Relaxed structures: PbSrTi2O6

Hydrostatic pressure was applied to PbSrTi2O6. The atoms and the lattice relaxed at each pressure.

PbSrTi2O6 (P4/mmm), at 2 GPa, relaxed in PBEsol (Quantum ESPRESSO):
{"group": "P4/mmm", "cell": {"a": 3.892, "c": 7.791}, "sites": [["O", "1a", 0, 0, 0], ["O", "1b", 0, 0, 0.5], ["O", "4i", 0, 0.5, 0.2553], ["Pb", "1c", 0.5, 0.5, 0], ["Sr", "1d", 0.5, 0.5, 0.5], ["Ti", "2g", 0, 0, 0.2517]]}

PbSrTi2O6 (P4/mmm), at 4 GPa, relaxed in r2SCAN (VASP):
{"group": "P4/mmm", "cell": {"a": 3.899, "c": 7.805}, "sites": [["O", "1a", 0, 0, 0], ["O", "1b", 0, 0, 0.5], ["O", "4i", 0, 0.5, 0.2548], ["Pb", "1c", 0.5, 0.5, 0], ["Sr", "1d", 0.5, 0.5, 0.5], ["Ti", "2g", 0, 0, 0.2516]]}

PbSrTi2O6 (P4/mmm), at 4 GPa, relaxed in PBEsol (Quantum ESPRESSO):
{"group": "P4/mmm", "cell": {"a": 3.879, "c": 7.765}, "sites": [["O", "1a", 0, 0, 0], ["O", "1b", 0, 0, 0.5], ["O", "4i", 0, 0.5, 0.2553], ["Pb", "1c", 0.5, 0.5, 0], ["Sr", "1d", 0.5, 0.5, 0.5], ["Ti", "2g", 0, 0, 0.2517]]}

PbSrTi2O6 (P4/mmm), at 6 GPa, relaxed in PBEsol (Quantum ESPRESSO):
{"group": "P4/mmm", "cell": {"a": 3.867, "c": 7.74}, "sites": [["O", "1a", 0, 0, 0], ["O", "1b", 0, 0, 0.5], ["O", "4i", 0, 0.5, 0.2554], ["Pb", "1c", 0.5, 0.5, 0], ["Sr", "1d", 0.5, 0.5, 0.5], ["Ti", "2g", 0, 0, 0.2517]]}
